Relaxed structures: HgS

In HgS, every S atom was replaced by Se or Te. Each began in the structure of HgS, and the atoms and the lattice relaxed within its symmetry.

HgS (P63mc), relaxed in SOGGA (VASP):
{"group": "P6_3mc", "cell": {"a": 4.149, "c": 6.757}, "sites": [["Hg", "2b", "1/3", "2/3", 0.9995], ["S", "2b", "1/3", "2/3", 0.3765]]}

HgS (P63mc), relaxed in BLYP (Quantum ESPRESSO):
{"group": "P6_3mc", "cell": {"a": 4.345, "c": 7.109}, "sites": [["Hg", "2b", "1/3", "2/3", 0.9999], ["S", "2b", "1/3", "2/3", 0.3761]]}

HgS (P63mc), relaxed in SCAN (GPAW):
{"group": "P6_3mc", "cell": {"a": 4.181, "c": 6.826}, "sites": [["Hg", "2b", "1/3", "2/3", 0.9999], ["S", "2b", "1/3", "2/3", 0.3761]]}

HgS (P63mc), relaxed in HSE03 (VASP):
{"group": "P6_3mc", "cell": {"a": 4.203, "c": 6.843}, "sites": [["Hg", "2b", "1/3", "2/3", 0.9991], ["S", "2b", "1/3", "2/3", 0.3769]]}

HgSe (P63mc), relaxed in SOGGA (VASP):
{"group": "P6_3mc", "cell": {"a": 4.328, "c": 7.067}, "sites": [["Hg", "2b", "1/3", "2/3", 0.9999], ["Se", "2b", "1/3", "2/3", 0.3761]]}

HgSe (P63mc), relaxed in BLYP (Quantum ESPRESSO):
{"group": "P6_3mc", "cell": {"a": 4.537, "c": 7.438}, "sites": [["Hg", "2b", "1/3", "2/3", 0.0003], ["Se", "2b", "1/3", "2/3", 0.3757]]}

HgSe (P63mc), relaxed in SCAN (GPAW):
{"group": "P6_3mc", "cell": {"a": 4.351, "c": 7.121}, "sites": [["Hg", "2b", "1/3", "2/3", 0.0002], ["Se", "2b", "1/3", "2/3", 0.3758]]}

HgSe (P63mc), relaxed in HSE03 (VASP):
{"group": "P6_3mc", "cell": {"a": 4.38, "c": 7.164}, "sites": [["Hg", "2b", "1/3", "2/3", 0.0001], ["Se", "2b", "1/3", "2/3", 0.3759]]}

HgSe (P63mc), relaxed in AM05 (SIESTA):
{"group": "P6_3mc", "cell": {"a": 4.396, "c": 7.109}, "sites": [["Hg", "2b", "1/3", "2/3", 0.9985], ["Se", "2b", "1/3", "2/3", 0.3775]]}

HgTe (P63mc), relaxed in SOGGA (VASP):
{"group": "P6_3mc", "cell": {"a": 4.581, "c": 7.511}, "sites": [["Hg", "2b", "1/3", "2/3", 0.0007], ["Te", "2b", "1/3", "2/3", 0.3753]]}

HgTe (P63mc), relaxed in BLYP (Quantum ESPRESSO):
{"group": "P6_3mc", "cell": {"a": 4.835, "c": 7.949}, "sites": [["Hg", "2b", "1/3", "2/3", 0.0008], ["Te", "2b", "1/3", "2/3", 0.3752]]}

HgTe (P63mc), relaxed in HSE03 (VASP):
{"group": "P6_3mc", "cell": {"a": 4.647, "c": 7.628}, "sites": [["Hg", "2b", "1/3", "2/3", 0.0007], ["Te", "2b", "1/3", "2/3", 0.3753]]}

HgSe (P63mc), held on the lattice of HgS, relaxed in r2SCAN (VASP):
{"group": "P6_3mc", "cell": {"a": 4.201, "c": 6.855}, "sites": [["Hg", "2b", "1/3", "2/3", 0.0002], ["Se", "2b", "1/3", "2/3", 0.3758]]}

HgSe (P63mc), held on the lattice of HgS, relaxed in SOGGA (VASP):
{"group": "P6_3mc", "cell": {"a": 4.149, "c": 6.758}, "sites": [["Hg", "2b", "1/3", "2/3", 0.9999], ["Se", "2b", "1/3", "2/3", 0.3761]]}

HgSe (P63mc), held on the lattice of HgS, relaxed in BLYP (Quantum ESPRESSO):
{"group": "P6_3mc", "cell": {"a": 4.345, "c": 7.108}, "sites": [["Hg", "2b", "1/3", "2/3", 0.0003], ["Se", "2b", "1/3", "2/3", 0.3757]]}

HgSe (P63mc), held on the lattice of HgS, relaxed in SCAN (GPAW):
{"group": "P6_3mc", "cell": {"a": 4.181, "c": 6.826}, "sites": [["Hg", "2b", "1/3", "2/3", 0.0003], ["Se", "2b", "1/3", "2/3", 0.3757]]}

HgSe (P63mc), held on the lattice of HgS, relaxed in HSE03 (VASP):
{"group": "P6_3mc", "cell": {"a": 4.203, "c": 6.843}, "sites": [["Hg", "2b", "1/3", "2/3", 0.9998], ["Se", "2b", "1/3", "2/3", 0.3762]]}

HgSe (P63mc), held on the lattice of HgS, relaxed in AM05 (SIESTA):
{"group": "P6_3mc", "cell": {"a": 4.205, "c": 6.797}, "sites": [["Hg", "2b", "1/3", "2/3", 0.9984], ["Se", "2b", "1/3", "2/3", 0.3776]]}
